Relaxed structures: MnGaGe

The amount of Ti in MnGaGe was varied, by putting it in place of one Mn atom in cells of 24 and 12 atoms. In each cell the atoms and the lattice relaxed.

MnGaGe (P4/nmm), spin-polarized, relaxed in PBE (GPAW):
{"group": "P4/nmm", "origin": 2, "cell": {"a": 3.944, "c": 5.875}, "sites": [["Ga", "2c", 0.25, 0.25, 0.7053], ["Ge", "2c", 0.25, 0.25, 0.2764], ["Mn", "2a", 0.25, 0.75, 0]]}

Ti substituting for Mn in MnGaGe (P4/nmm), 12.5% Ti, spin-polarized, relaxed in PBE (GPAW):
{"group": "I-4m2", "cell": {"a": 7.919, "c": 11.959}, "sites": [["Ga", "8i", 0, 0.2517, 0.3525], ["Ga", "8i", 0, 0.2532, 0.8492], ["Ge", "8i", 0, 0.2491, 0.6383], ["Ge", "8i", 0, 0.2512, 0.142], ["Mn", "2b", 0, 0, 0.5], ["Mn", "4f", 0, 0.5, 0.0002], ["Mn", "8g", 0.2459, 0.2459, 0.5], ["Ti", "2a", 0, 0, 0]]}

Ti substituting for Mn in MnGaGe (P4/nmm), 25% Ti, spin-polarized, relaxed in PBE (GPAW):
{"group": "I-42m", "cell": {"a": 5.604, "c": 12.146}, "sites": [["Ga", "8i", 0.2493, 0.2493, 0.3494], ["Ge", "8i", 0.2496, 0.2496, 0.1411], ["Mn", "2b", 0, 0, 0.5], ["Mn", "4c", 0, 0.5, 0], ["Ti", "2a", 0, 0, 0]]}
